Relaxed structures: HfIn2

The outermost plane of In on both faces of a (010) film of HfIn2 was replaced by Al, Cd or Sn. The film has 12 atoms in its cell. They relaxed, at the in-plane lattice that an earlier step gave it.

A (010) film of HfIn2, about 14 Å thick, relaxed in PBEsol:
12
Lattice="4.4309 0 0 0 4.2753 0 0 0 24.4431" pbc="T T F"
In 2.215 2.138 6.321
Hf 0 0 6.849
In 2.215 0 8.853
In 0 2.138 8.857
Hf 0 0 11.019
In 2.215 2.138 11.19
In 2.215 0 13.254
Hf 0 2.138 13.424
In 0 0 15.586
In 2.215 2.138 15.59
Hf 0 2.138 17.594
In 2.215 0 18.122

A (010) film of HfIn2, about 14 Å thick, with Al for the outermost In, relaxed in PBEsol:
12
Lattice="4.4309 0 0 0 4.2753 0 0 0 24.8007" pbc="T T F"
Al 2.215 2.138 6.705
Hf 0 0 7.033
In 2.215 0 9.021
In 0 2.138 9.031
Hf 0 0 11.188
In 2.215 2.138 11.374
In 2.215 0 13.427
Hf 0 2.138 13.612
In 0 0 15.769
In 2.215 2.138 15.78
Hf 0 2.138 17.768
Al 2.215 0 18.096

A (010) film of HfIn2, about 14 Å thick, with Cd for the outermost In, relaxed in PBEsol:
12
Lattice="4.4309 0 0 0 4.2753 0 0 0 24.8007" pbc="T T F"
Cd 2.215 2.138 6.572
Hf 0 0 7.044
In 2.215 0 9.014
In 0 2.138 9.015
Hf 0 0 11.19
In 2.215 2.138 11.37
In 2.215 0 13.43
Hf 0 2.138 13.611
In 0 0 15.786
In 2.215 2.138 15.786
Hf 0 2.138 17.757
Cd 2.215 0 18.229

A (010) film of HfIn2, about 14 Å thick, with Sn for the outermost In, relaxed in PBEsol:
12
Lattice="4.4309 0 0 0 4.2753 0 0 0 24.8007" pbc="T T F"
Sn 2.215 2.138 6.459
Hf 0 0 7.01
In 2.215 0 9.038
In 0 2.138 9.038
Hf 0 0 11.183
In 2.215 2.138 11.376
In 2.215 0 13.425
Hf 0 2.138 13.618
In 0 0 15.763
In 2.215 2.138 15.762
Hf 0 2.138 17.791
Sn 2.215 0 18.342
